Relaxed structures: PtPd8As2

One point defect at a time was put into PtPd8As2: As vacancy; As-on-Pd antisite (next to 3 As, 8 Pd and 1 Pt). The perfect cell has 33 atoms. Its lattice was held, and the atoms relaxed.

A neutral As vacancy in PtPd8As2 (P-1), 33-atom cell, relaxed in r2SCAN:
32
Lattice="2.6232 -4.0623 -5.8573 -4.4511 2.0307 -5.8557 7.0744 6.0932 -0.001" pbc="T T T"
Pd -0.165 0.062 -10.262
Pd 4.064 2.03 -10.266
As 1.673 1.993 -9.752
Pd 5.458 4.072 -8.991
Pd 2.414 -0.034 -8.634
Pd 2.504 4.06 -8.644
As 6.366 2.063 -7.889
As -0.735 -0.029 -7.837
Pd 3.911 2.011 -7.379
Pd 3.886 6.115 -7.352
Pd 0.906 -2.015 -7.326
Pd 0.975 2.039 -7.263
Pd 5.279 -0.013 -6.151
Pd 5.276 4.045 -6.179
Pd -1.771 2.068 -6.052
Pt 2.599 0.05 -5.852
Pt 2.629 4.003 -5.861
Pd 7.046 2.022 -5.569
Pd -0.073 0.029 -5.53
Pd -0.019 4.049 -5.501
Pd 4.267 6.05 -4.465
Pd 1.427 -2.02 -4.411
Pd 1.316 2.017 -4.314
Pd 4.287 2.003 -4.348
As 6.122 4.1 -3.928
Pd 2.744 4.036 -3.07
Pd 2.717 0.002 -3.022
Pd -0.247 0.055 -2.808
As 3.559 2.009 -1.877
Pd 1.146 2.035 -1.465
Pd 5.415 4.044 -1.479
Pt 0.025 0.004 -0.037

A neutral As vacancy in PtPd8As2 (P-1), 33-atom cell, relaxed in PBEsol:
32
Lattice="2.5608 -4.018 -5.8436 -4.3973 2.0081 -5.8651 6.9583 6.0263 0.0227" pbc="T T T"
Pd -0.214 0.052 -10.304
Pd 3.942 2.012 -10.213
As 1.534 1.974 -9.738
Pd 5.356 4.026 -8.966
Pd 2.329 -0.029 -8.6
Pd 2.417 4.011 -8.616
As 6.324 2.041 -7.876
As -0.676 -0.023 -7.843
Pd 3.835 1.991 -7.376
Pd 3.802 6.052 -7.357
Pd 0.897 -1.988 -7.256
Pd 0.944 2.022 -7.21
Pd 5.183 -0.016 -6.166
Pd 5.179 4.009 -6.193
Pd -1.755 2.038 -6.09
Pt 2.538 0.044 -5.834
Pt 2.562 3.966 -5.846
Pd -0.102 0.026 -5.499
Pd 6.889 2.002 -5.516
Pd -0.058 4.001 -5.456
Pd 4.168 5.989 -4.495
Pd 1.365 -2 -4.368
Pd 4.185 1.987 -4.391
Pd 1.267 1.995 -4.288
As 5.925 4.039 -3.902
Pd 2.708 3.998 -3.071
Pd 2.68 0.003 -3.023
Pd -0.286 0.047 -2.794
As 3.571 1.992 -1.872
Pd 1.144 2.004 -1.483
Pd 5.334 3.985 -1.397
Pt 0.015 0.005 -0.032

A neutral As-on-Pd antisite (next to 3 As, 8 Pd and 1 Pt) in PtPd8As2 (P-1), 33-atom cell, relaxed in r2SCAN:
33
Lattice="2.6232 -4.0623 -5.8573 -4.4511 2.0307 -5.8557 7.0744 6.0932 -0.001" pbc="T T T"
Pt -1.82 -2.031 -11.686
Pd -0.169 -0.027 -10.319
Pd 3.994 2.079 -10.228
As 1.61 2.057 -9.761
Pd 5.472 4.048 -8.82
Pd 2.442 0.01 -8.637
Pd 2.511 4.019 -8.592
As -0.643 0.119 -7.872
As 6.443 1.888 -7.898
Pd 3.954 2.016 -7.359
Pd 3.932 6.09 -7.388
Pd 0.999 -2.005 -7.286
Pd 1.001 1.975 -7.237
Pd 5.317 0.012 -6.174
Pd -1.754 2.017 -6.219
As 4.823 4.058 -6.193
Pt 2.614 0.018 -5.875
Pt 2.517 4.05 -5.837
Pd -0.123 -0.14 -5.506
Pd 6.972 2.161 -5.538
Pd -0.096 4.063 -5.547
Pd 4.214 6.136 -4.502
Pd 1.508 -2.048 -4.389
Pd 1.336 1.996 -4.379
Pd 4.268 2.024 -4.435
As -1.047 2.016 -3.922
As 6.245 4.044 -3.8
Pd 2.771 0.024 -3.136
Pd 2.706 4.051 -3.107
Pd -0.145 0.032 -2.713
As 3.588 2.049 -1.966
Pd 1.21 2.053 -1.463
Pd 5.466 4.102 -1.354

A neutral As-on-Pd antisite (next to 3 As, 8 Pd and 1 Pt) in PtPd8As2 (P-1), 33-atom cell, relaxed in PBEsol:
33
Lattice="2.5608 -4.018 -5.8436 -4.3973 2.0081 -5.8651 6.9583 6.0263 0.0227" pbc="T T T"
Pt -1.838 -1.988 -11.679
Pd -0.232 0 -10.373
Pd 3.879 2.059 -10.183
As 1.476 2.058 -9.743
Pd 5.383 4 -8.842
Pd 2.309 0.009 -8.604
Pd 2.446 3.988 -8.566
As -0.563 0.108 -7.896
As 6.371 1.855 -7.88
Pd 3.855 1.978 -7.365
Pd 3.874 6.029 -7.372
Pd 0.966 -2.01 -7.221
Pd 0.976 1.988 -7.172
As 4.845 4.001 -6.269
Pd 5.229 0.01 -6.183
Pd -1.737 2.013 -6.228
Pt 2.543 0.001 -5.852
Pt 2.517 3.998 -5.824
Pd -0.173 -0.149 -5.498
Pd 6.801 2.152 -5.483
Pd -0.092 4.022 -5.499
Pd 4.145 2.017 -4.47
Pd 4.117 6.025 -4.527
Pd 1.28 1.963 -4.353
Pd 1.41 -2.017 -4.328
As -1.12 1.976 -3.91
As 5.988 3.999 -3.737
Pd 2.739 0.025 -3.116
Pd 2.636 4.002 -3.106
Pd -0.148 0.02 -2.712
As 3.607 2.036 -1.94
Pd 1.202 2.036 -1.497
Pd 5.42 4.052 -1.258
